Relaxed structures: Au

Biaxial strain was applied to pure Au in the (110) plane. Positive strain is tensile. The atoms and the rest of the lattice relaxed, so that the only stress is the imposed one.

Au (Fm-3m), relaxed in BLYP (SIESTA):
{"group": "Fm-3m", "cell": {"a": 4.295}, "sites": [["Au", "4a", 0, 0, 0]]}

Au (Fm-3m), -1.5% biaxial strain in the (110) plane, relaxed in PBEsol (our DFT code):
{"group": "Immm", "cell": {"a": 2.843, "b": 2.97, "c": 4.021}, "sites": [["Au", "2a", 0, 0, 0]]}

Au (Fm-3m), -1.5% biaxial strain in the (110) plane, relaxed in r2SCAN (our DFT code):
{"group": "Immm", "cell": {"a": 2.872, "b": 3.007, "c": 4.061}, "sites": [["Au", "2a", 0, 0, 0]]}

Au (Fm-3m), -1.5% biaxial strain in the (110) plane, relaxed in BLYP (SIESTA):
{"group": "Immm", "cell": {"a": 2.992, "b": 3.117, "c": 4.231}, "sites": [["Au", "2a", 0, 0, 0]]}

Au (Fm-3m), +1.5% biaxial strain in the (110) plane, relaxed in PBEsol (our DFT code):
{"group": "Immm", "cell": {"a": 2.836, "b": 2.93, "c": 4.143}, "sites": [["Au", "2a", 0, 0, 0]]}

Au (Fm-3m), +1.5% biaxial strain in the (110) plane, relaxed in r2SCAN (our DFT code):
{"group": "Immm", "cell": {"a": 2.862, "b": 2.959, "c": 4.185}, "sites": [["Au", "2a", 0, 0, 0]]}

Au (Fm-3m), +1.5% biaxial strain in the (110) plane, relaxed in BLYP (SIESTA):
{"group": "Immm", "cell": {"a": 2.975, "b": 3.083, "c": 4.36}, "sites": [["Au", "2a", 0, 0, 0]]}

Au (Fm-3m), +3% biaxial strain in the (110) plane, relaxed in PBEsol (our DFT code):
{"group": "Immm", "cell": {"a": 2.798, "b": 2.973, "c": 4.204}, "sites": [["Au", "2a", 0, 0, 0]]}

Au (Fm-3m), +3% biaxial strain in the (110) plane, relaxed in r2SCAN (our DFT code):
{"group": "Immm", "cell": {"a": 2.823, "b": 3.003, "c": 4.247}, "sites": [["Au", "2a", 0, 0, 0]]}

Au (Fm-3m), +3% biaxial strain in the (110) plane, relaxed in BLYP (SIESTA):
{"group": "Immm", "cell": {"a": 2.936, "b": 3.128, "c": 4.424}, "sites": [["Au", "2a", 0, 0, 0]]}

Au (Fm-3m), +3% biaxial strain in the (110) plane, other dimensions held, relaxed in PBEsol (our DFT code):
{"group": "Immm", "cell": {"a": 2.886, "b": 2.973, "c": 4.204}, "sites": [["Au", "2a", 0, 0, 0]]}

Au (Fm-3m), +3% biaxial strain in the (110) plane, other dimensions held, relaxed in r2SCAN (our DFT code):
{"group": "Immm", "cell": {"a": 2.915, "b": 3.003, "c": 4.247}, "sites": [["Au", "2a", 0, 0, 0]]}

Au (Fm-3m), +3% biaxial strain in the (110) plane, other dimensions held, relaxed in BLYP (SIESTA):
{"group": "Immm", "cell": {"a": 3.037, "b": 3.128, "c": 4.424}, "sites": [["Au", "2a", 0, 0, 0]]}
